Crystal record: Ti4InC2O (P-6m2)

Ti4InC2O was modelled from Ti4GaC2S (P-6m2) by replacing S by O, then replacing Ga by In.

How was it computed?
Our DFT code relaxed the cell in r2SCAN, with our DFT code's soft PAW datasets, plane waves to 500 eV, Gaussian smearing of 0.1 eV. A copy was also relaxed with the hybrid HSE06 (our DFT code) and PBEsol (our DFT code).

Computing times, on virtual CPUs of a shared AMD EPYC server
Method | k-points | One run
r2SCAN (our DFT code) | 13×13×3 | 50 s on 1 CPU
PBEsol (our DFT code) | 13×13×3 | 32 s on 1 CPU
r2SCAN+rVV10 (our DFT code) | 13×13×3 | 33 s on 1 CPU
OFR2 (VASP) | 13×13×3 | not given
HSE06 (our DFT code) | 11×11×3 | 67 s on 4 CPUs
HISS (our DFT code) | 11×11×3 | 70 s on 4 CPUs
PBEsol+DMFT (w2dynamics) | 20×20×4 | not given
One run is the wall time to compute the 8-atom cell from scratch, at fixed geometry with those k-points, plus any analysis of its bands, orbitals and charges, which differs between methods. DMFT's k-points and times are for primitive cells, which can have fewer atoms, and one run covers its bands and all the iterations of its loop.

The formation energy's elemental references include diamond-cubic C. HSE06 tends to make a metal's bands too wide and its moments too large, so a GGA is often nearer to measurement. The density of states is a broadened average over interpolated bands, and can be 20% or more from the value at the Fermi level itself.

Where are the atoms?
Hexagonal, P-6m2 (No. 187), with a = 3.058 Å, c = 12.268 Å
C 2h (1/3, 2/3, 0.2909)
O 1b (0, 0, 1/2)
Ti 2i (2/3, 1/3, 0.3850), 2g (0, 0, 0.1987)
In 1e (2/3, 1/3, 0)

What does the calculation predict?
Property | Method and value
Formation energy (eV/atom) | r2SCAN gives −1.399, HSE06 gives −1.343, PBEsol gives −1.316
Volume per atom (Å³) | r2SCAN gives 12.42, HSE06 gives 12.25, PBEsol gives 12.15
Bulk modulus (GPa) | r2SCAN gives 175, HSE06 gives 181, PBEsol gives 177
Density of states at E_F (states/eV per atom) | r2SCAN gives 0.36, HSE06 gives 0.28, PBEsol gives 0.37
Shear modulus (GPa) | r2SCAN gives 126, HSE06 gives 133, PBEsol gives 126
Debye temperature from elasticity (K) | r2SCAN gives 662, HSE06 gives 679, PBEsol gives 661

It has no band gap in r2SCAN, and the states at the Fermi level are mainly Ti d. It has none in HSE06 or HISS either. The machine-learned potential MACE-MPA-0 disagrees on the shear modulus, giving 79 GPa. Dynamical mean-field theory (PBEsol+DMFT in w2dynamics; U = 4.6 eV and J = 0.57 eV on Ti d; a static U of 8 eV on O p) describes the paramagnet at 600 K. Such results depend on U and J, and some true Mott insulators stay metals. The paramagnet is a Fermi liquid. It has a mass enhancement of 1.2 and no large unscreened d moment.

What is known of its stability?
At 0 K, PBEsol finds no imaginary vibration at the zone centre.